Relaxed structures: ZrNi

Films of ZrNi with (010) faces were cut to different thicknesses. Each has the bulk's composition, and bare surfaces. The in-plane lattice was held at the bulk's, and all atoms relaxed.

The (010) surface of ZrNi (Cmcm), 4.9 Å film, relaxed in PBEsol (VASP):
4
Lattice="4.0202 0 0 0 3.2586 0 0 0 15.7415" pbc="T T F"
Zr 3.015 0 6.567
Ni 1.005 1.629 7.108
Ni 3.015 1.629 8.633
Zr 1.005 0 9.174

The (010) surface of ZrNi (Cmcm), 14.8 Å film, relaxed in PBEsol (VASP):
12
Lattice="4.0202 0 0 0 3.2586 0 0 0 25.6089" pbc="T T F"
Zr 3.015 0 6.562
Ni 1.005 1.629 7.077
Ni 3.015 1.629 8.661
Zr 1.005 0 9.239
Zr 3.015 1.629 11.431
Ni 1.005 0 11.988
Ni 3.015 0 13.621
Zr 1.005 1.629 14.178
Zr 3.015 0 16.37
Ni 1.005 1.629 16.948
Ni 3.015 1.629 18.532
Zr 1.005 0 19.047

The (010) surface of ZrNi (Cmcm), 19.7 Å film, relaxed in PBEsol (VASP):
16
Lattice="4.0202 0 0 0 3.2586 0 0 0 30.5427" pbc="T T F"
Zr 3.015 0 6.56
Ni 1.005 1.629 7.071
Ni 3.015 1.629 8.66
Zr 1.005 0 9.234
Zr 3.015 1.629 11.426
Ni 1.005 0 11.982
Ni 3.015 0 13.618
Zr 1.005 1.629 14.172
Zr 3.015 0 16.37
Ni 1.005 1.629 16.925
Ni 3.015 1.629 18.561
Zr 1.005 0 19.116
Zr 3.015 1.629 21.308
Ni 1.005 0 21.883
Ni 3.015 0 23.471
Zr 1.005 1.629 23.983
